Relaxed structures: FeAs2

Films of FeAs2 with (100) faces were cut to different thicknesses. Each has the bulk's composition, and bare surfaces. The in-plane lattice was held at the bulk's, and all atoms relaxed.

The (100) surface of FeAs2 (Pnnm), 7.9 Å film, relaxed in PBEsol (GPAW) (doubtful):
9
Lattice="5.9236 0 0 0 2.8473 0 0 0 20.1352" pbc="T T F"
As 1.991 0 6.465
Fe 0.025 0 7.549
As 3.749 0 8.349
As 0.848 1.424 9.114
Fe 2.962 1.424 10.068
As 5.076 1.424 11.021
As 2.175 0 11.786
Fe 5.898 0 12.586
As 3.932 0 13.67

The (100) surface of FeAs2 (Pnnm), 7.9 Å film, relaxed in rev-vdW-DF2 (CP2K) (doubtful):
9
Lattice="6.0145 0 0 0 2.9008 0 0 0 20.1352" pbc="T T F"
As 1.996 0 6.4
Fe 0.027 0 7.532
As 3.793 0 8.321
As 0.86 1.45 9.106
Fe 3.007 1.45 10.068
As 5.154 1.45 11.029
As 2.221 0 11.814
Fe 5.988 0 12.603
As 4.018 0 13.736

The (100) surface of FeAs2 (Pnnm), 10.5 Å film, relaxed in PBEsol (GPAW) (doubtful):
12
Lattice="5.9236 0 0 0 2.8473 0 0 0 22.761" pbc="T T F"
As 2.033 0 6.475
Fe 0.054 0 7.536
As 3.784 0 8.359
As 0.856 1.424 9.112
Fe 2.978 1.424 10.083
As 5.105 1.424 11.007
As 2.143 0 11.754
Fe 0.016 0 12.678
As 3.818 0 13.649
As 0.822 1.424 14.402
Fe 3.015 1.424 15.225
As 4.995 1.424 16.286

The (100) surface of FeAs2 (Pnnm), 10.5 Å film, relaxed in rev-vdW-DF2 (CP2K) (doubtful):
12
Lattice="6.0145 0 0 0 2.9008 0 0 0 22.761" pbc="T T F"
As 2.049 0 6.398
Fe 0.066 0 7.505
As 3.837 0 8.318
As 0.871 1.45 9.092
Fe 3.026 1.45 10.07
As 5.186 1.45 11.008
As 2.179 0 11.753
Fe 0.018 0 12.691
As 3.879 0 13.669
As 0.83 1.45 14.443
Fe 3.074 1.45 15.256
As 5.057 1.45 16.363

The (100) surface of FeAs2 (Pnnm), 13.1 Å film, relaxed in PBEsol (GPAW) (doubtful):
15
Lattice="5.9236 0 0 0 2.8473 0 0 0 25.3868" pbc="T T F"
As 2.01 0 6.472
Fe 0.034 0 7.538
As 3.765 0 8.355
As 0.835 1.424 9.114
Fe 2.957 1.424 10.074
As 5.079 1.424 11.013
As 2.141 0 11.755
Fe 0 0 12.693
As 3.783 0 13.632
As 0.845 1.424 14.374
Fe 2.967 1.424 15.313
As 5.088 1.424 16.273
As 2.159 0 17.032
Fe 5.89 0 17.849
As 3.914 0 18.915

The (100) surface of FeAs2 (Pnnm), 13.1 Å film, relaxed in rev-vdW-DF2 (CP2K) (doubtful):
15
Lattice="6.0145 0 0 0 2.9008 0 0 0 25.3868" pbc="T T F"
As 2.018 0 6.376
Fe 0.036 0 7.484
As 3.812 0 8.294
As 0.845 1.45 9.073
Fe 3 1.45 10.04
As 5.156 1.45 10.997
As 2.176 0 11.738
Fe 0 0 12.693
As 3.839 0 13.649
As 0.858 1.45 14.39
Fe 3.014 1.45 15.346
As 5.17 1.45 16.314
As 2.203 0 17.093
Fe 5.979 0 17.903
As 3.996 0 19.011

The (100) surface of FeAs2 (Pnnm), 15.8 Å film, relaxed in PBEsol (GPAW) (doubtful):
18
Lattice="5.9236 0 0 0 2.8473 0 0 0 28.0126" pbc="T T F"
As 2.022 0 6.469
Fe 0.046 0 7.536
As 3.776 0 8.352
As 0.849 1.424 9.113
Fe 2.97 1.424 10.073
As 5.092 1.424 11.009
As 2.157 0 11.757
Fe 0.015 0 12.686
As 3.805 0 13.638
As 0.843 1.424 14.375
Fe 2.977 1.424 15.327
As 5.119 1.424 16.255
As 2.13 0 17.004
Fe 0.009 0 17.94
As 3.811 0 18.9
As 0.815 1.424 19.66
Fe 3.008 1.424 20.477
As 4.984 1.424 21.543

The (100) surface of FeAs2 (Pnnm), 15.8 Å film, relaxed in rev-vdW-DF2 (CP2K) (doubtful):
18
Lattice="6.0145 0 0 0 2.9008 0 0 0 28.0126" pbc="T T F"
As 2.038 0 6.369
Fe 0.057 0 7.479
As 3.831 0 8.286
As 0.865 1.45 9.066
Fe 3.018 1.45 10.034
As 5.172 1.45 10.982
As 2.193 0 11.731
Fe 0.015 0 12.673
As 3.862 0 13.637
As 0.854 1.45 14.376
Fe 3.022 1.45 15.339
As 5.2 1.45 16.282
As 2.165 0 17.03
Fe 0.011 0 17.979
As 3.872 0 18.947
As 0.823 1.45 19.726
Fe 3.065 1.45 20.533
As 5.045 1.45 21.644
